Relaxed structures: Rh2AgCu3

In Rh2AgCu3, a fraction x of the Rh atoms was replaced by Ni. Every composition used one cell of 12 atoms with 4 of these sites, and the atoms and the lattice relaxed.

NiRh3Ag2Cu6 (I4mm), spin-polarized, relaxed in PBEsol:
{"group": "I4mm", "cell": {"a": 3.774, "c": 21.541}, "sites": [["Ag", "2a", 0, 0, 0.2484], ["Ag", "2a", 0, 0, 0.7485], ["Cu", "4b", 0, 0.5, 0.0027], ["Cu", "4b", 0, 0.5, 0.159], ["Cu", "4b", 0, 0.5, 0.3382], ["Ni", "2a", 0, 0, 0.0812], ["Rh", "2a", 0, 0, 0.4213], ["Rh", "2a", 0, 0, 0.5809], ["Rh", "2a", 0, 0, 0.92]]}

NiRhAgCu3 (I4/mmm), spin-polarized, relaxed in PBEsol:
{"group": "I4/mmm", "cell": {"a": 3.726, "c": 21.627}, "sites": [["Ag", "2a", 0, 0, 0], ["Ag", "2b", 0, 0, 0.5], ["Cu", "4d", 0, 0.5, 0.25], ["Cu", "8g", 0, 0.5, 0.0909], ["Ni", "4e", 0, 0, 0.1705], ["Rh", "4e", 0, 0, 0.3295]]}

Ni3RhAg2Cu6 (I4mm), spin-polarized, relaxed in PBEsol:
{"group": "I4mm", "cell": {"a": 3.732, "c": 21.022}, "sites": [["Ag", "2a", 0, 0, 0.2479], ["Ag", "2a", 0, 0, 0.7479], ["Cu", "4b", 0, 0.5, 0.004], ["Cu", "4b", 0, 0.5, 0.1549], ["Cu", "4b", 0, 0.5, 0.3411], ["Ni", "2a", 0, 0, 0.0795], ["Ni", "2a", 0, 0, 0.4225], ["Ni", "2a", 0, 0, 0.5795], ["Rh", "2a", 0, 0, 0.9227]]}
